Relaxed structures: TaMoS4

A uniaxial stress strained a sheet of TaMoS4 in its plane, at right angles to a shortest lattice vector. Positive strain is tensile. The atoms and the rest of the lattice relaxed, so that the only stress is the imposed one.

A sheet of TaMoS4, -0.5% uniaxial strain in its plane, at right angles to a shortest lattice vector, relaxed in PBEsol (VASP):
6
Lattice="5.5791 0 0 0 3.2365 0 0 0 16.1338" pbc="T T F"
S 3.704 0 6.511
S 0.964 1.618 6.529
Mo 1.871 0 8.068
Ta 4.642 1.618 8.068
S 3.704 0 9.626
S 0.964 1.618 9.607

A sheet of TaMoS4, +0.5% uniaxial strain in its plane, at right angles to a shortest lattice vector, relaxed in PBEsol (VASP):
6
Lattice="5.6352 0 0 0 3.2281 0 0 0 16.1338" pbc="T T F"
S 3.74 0 6.514
S 0.972 1.614 6.536
Mo 1.894 0 8.068
Ta 4.691 1.614 8.068
S 3.74 0 9.623
S 0.972 1.614 9.601

A sheet of TaMoS4, +1% uniaxial strain in its plane, at right angles to a shortest lattice vector, relaxed in PBEsol (VASP):
6
Lattice="5.6632 0 0 0 3.224 0 0 0 16.1338" pbc="T T F"
S 3.758 0 6.515
S 0.976 1.612 6.539
Mo 1.906 0 8.068
Ta 4.715 1.612 8.068
S 3.758 0 9.622
S 0.976 1.612 9.598

A sheet of TaMoS4, +1% uniaxial strain in its plane, at right angles to a shortest lattice vector, other dimensions held, relaxed in PBEsol (VASP):
6
Lattice="5.6632 0 0 0 3.2322 0 0 0 16.1338" pbc="T T F"
S 3.758 0 6.517
S 0.977 1.616 6.54
Mo 1.905 0 8.068
Ta 4.714 1.616 8.068
S 3.758 0 9.62
S 0.977 1.616 9.597
